Relaxed structures: ZnSiSb2

Biaxial strain was applied to ZnSiSb2 in the (100) plane. Positive strain is tensile. Indices refer to the conventional cell of the ordered crystal (I-42d). The atoms and the rest of the lattice relaxed, so that the only stress is the imposed one.

ZnSiSb2 (I-42d), relaxed in optB88-vdW (VASP):
{"group": "I-42d", "cell": {"a": 6.126, "c": 12.079}, "sites": [["Sb", "8d", 0.2464, 0.75, 0.625], ["Si", "4b", 0, 0, 0.5], ["Zn", "4a", 0, 0, 0]]}

ZnSiSb2 (I-42d), -0.5% biaxial strain in the (100) plane, relaxed in HSE06 (our DFT code):
{"group": "I2_12_12_1", "cell": {"a": 6.05, "b": 6.107, "c": 11.88}, "sites": [["Sb", "4a", 0.2427, 0.5, 0.25], ["Sb", "4b", 0.25, 0.0082, 0], ["Si", "4c", 0, 0.25, 0.1251], ["Zn", "4c", 0, 0.25, 0.6248]]}

ZnSiSb2 (I-42d), -0.5% biaxial strain in the (100) plane, relaxed in PBEsol (our DFT code):
{"group": "I2_12_12_1", "cell": {"a": 6.001, "b": 6.06, "c": 11.838}, "sites": [["Sb", "4a", 0.2474, 0.5, 0.25], ["Sb", "4b", 0.25, 0.0035, 0], ["Si", "4c", 0, 0.25, 0.1251], ["Zn", "4c", 0, 0.25, 0.6248]]}

ZnSiSb2 (I-42d), -0.5% biaxial strain in the (100) plane, relaxed in r2SCAN (our DFT code):
{"group": "I2_12_12_1", "cell": {"a": 6.033, "b": 6.091, "c": 11.89}, "sites": [["Sb", "4a", 0.2458, 0.5, 0.25], ["Sb", "4b", 0.25, 0.005, 0], ["Si", "4c", 0, 0.25, 0.1251], ["Zn", "4c", 0, 0.25, 0.6248]]}

ZnSiSb2 (I-42d), -0.5% biaxial strain in the (100) plane, relaxed in optB88-vdW (VASP):
{"group": "I2_12_12_1", "cell": {"a": 6.096, "b": 6.155, "c": 12.019}, "sites": [["Sb", "4a", 0.2469, 0.5, 0.25], ["Sb", "4b", 0.25, 0.0041, 0], ["Si", "4c", 0, 0.25, 0.1251], ["Zn", "4c", 0, 0.25, 0.6248]]}

ZnSiSb2 (I-42d), +0.5% biaxial strain in the (100) plane, relaxed in HSE06 (our DFT code):
{"group": "I2_12_12_1", "cell": {"a": 6.053, "b": 6.111, "c": 12.0}, "sites": [["Sb", "4a", 0.2426, 0, 0.25], ["Sb", "4b", 0.25, 0.4917, 0], ["Si", "4c", 0, 0.25, 0.1251], ["Zn", "4c", 0, 0.25, 0.6248]]}

ZnSiSb2 (I-42d), +0.5% biaxial strain in the (100) plane, relaxed in PBEsol (our DFT code):
{"group": "I2_12_12_1", "cell": {"a": 6.002, "b": 6.061, "c": 11.957}, "sites": [["Sb", "4a", 0.2474, 0, 0.25], ["Sb", "4b", 0.25, 0.4965, 0], ["Si", "4c", 0, 0.25, 0.1251], ["Zn", "4c", 0, 0.25, 0.6248]]}

ZnSiSb2 (I-42d), +0.5% biaxial strain in the (100) plane, relaxed in r2SCAN (our DFT code):
{"group": "I2_12_12_1", "cell": {"a": 6.036, "b": 6.094, "c": 12.009}, "sites": [["Sb", "4a", 0.2458, 0, 0.25], ["Sb", "4b", 0.25, 0.4949, 0], ["Si", "4c", 0, 0.25, 0.1251], ["Zn", "4c", 0, 0.25, 0.6248]]}

ZnSiSb2 (I-42d), +0.5% biaxial strain in the (100) plane, relaxed in optB88-vdW (VASP):
{"group": "I2_12_12_1", "cell": {"a": 6.097, "b": 6.157, "c": 12.14}, "sites": [["Sb", "4a", 0.2469, 0, 0.25], ["Sb", "4b", 0.25, 0.4959, 0], ["Si", "4c", 0, 0.25, 0.1251], ["Zn", "4c", 0, 0.25, 0.6248]]}

ZnSiSb2 (I-42d), +1% biaxial strain in the (100) plane, relaxed in HSE06 (our DFT code):
{"group": "I2_12_12_1", "cell": {"a": 6.026, "b": 6.141, "c": 12.059}, "sites": [["Sb", "4a", 0.243, 0, 0.25], ["Sb", "4b", 0.25, 0.4912, 0], ["Si", "4c", 0, 0.25, 0.1252], ["Zn", "4c", 0, 0.25, 0.6246]]}

ZnSiSb2 (I-42d), +1% biaxial strain in the (100) plane, relaxed in PBEsol (our DFT code):
{"group": "I2_12_12_1", "cell": {"a": 5.973, "b": 6.092, "c": 12.017}, "sites": [["Sb", "4a", 0.2479, 0, 0.25], ["Sb", "4b", 0.25, 0.496, 0], ["Si", "4c", 0, 0.25, 0.1252], ["Zn", "4c", 0, 0.25, 0.6246]]}

ZnSiSb2 (I-42d), +1% biaxial strain in the (100) plane, relaxed in r2SCAN (our DFT code):
{"group": "I2_12_12_1", "cell": {"a": 6.009, "b": 6.124, "c": 12.069}, "sites": [["Sb", "4a", 0.2462, 0, 0.25], ["Sb", "4b", 0.25, 0.4945, 0], ["Si", "4c", 0, 0.25, 0.1252], ["Zn", "4c", 0, 0.25, 0.6247]]}

ZnSiSb2 (I-42d), +1% biaxial strain in the (100) plane, relaxed in optB88-vdW (VASP):
{"group": "I2_12_12_1", "cell": {"a": 6.067, "b": 6.188, "c": 12.2}, "sites": [["Sb", "4a", 0.2474, 0, 0.25], ["Sb", "4b", 0.25, 0.4955, 0], ["Si", "4c", 0, 0.25, 0.1252], ["Zn", "4c", 0, 0.25, 0.6246]]}

ZnSiSb2 (I-42d), +1% biaxial strain in the (100) plane, other dimensions held, relaxed in HSE06 (our DFT code):
{"group": "I2_12_12_1", "cell": {"a": 6.08, "b": 6.141, "c": 12.059}, "sites": [["Sb", "4a", 0.2422, 0, 0.25], ["Sb", "4b", 0.25, 0.4912, 0], ["Si", "4c", 0, 0.25, 0.1251], ["Zn", "4c", 0, 0.25, 0.6248]]}

ZnSiSb2 (I-42d), +1% biaxial strain in the (100) plane, other dimensions held, relaxed in PBEsol (our DFT code):
{"group": "I2_12_12_1", "cell": {"a": 6.031, "b": 6.092, "c": 12.017}, "sites": [["Sb", "4a", 0.2471, 0, 0.25], ["Sb", "4b", 0.25, 0.4961, 0], ["Si", "4c", 0, 0.25, 0.1251], ["Zn", "4c", 0, 0.25, 0.6248]]}

ZnSiSb2 (I-42d), +1% biaxial strain in the (100) plane, other dimensions held, relaxed in r2SCAN (our DFT code):
{"group": "I2_12_12_1", "cell": {"a": 6.064, "b": 6.124, "c": 12.069}, "sites": [["Sb", "4a", 0.2455, 0, 0.25], ["Sb", "4b", 0.25, 0.4946, 0], ["Si", "4c", 0, 0.25, 0.1251], ["Zn", "4c", 0, 0.25, 0.6248]]}

ZnSiSb2 (I-42d), +1% biaxial strain in the (100) plane, other dimensions held, relaxed in optB88-vdW (VASP):
{"group": "I2_12_12_1", "cell": {"a": 6.126, "b": 6.188, "c": 12.2}, "sites": [["Sb", "4a", 0.2466, 0, 0.25], ["Sb", "4b", 0.25, 0.4956, 0], ["Si", "4c", 0, 0.25, 0.1251], ["Zn", "4c", 0, 0.25, 0.6248]]}
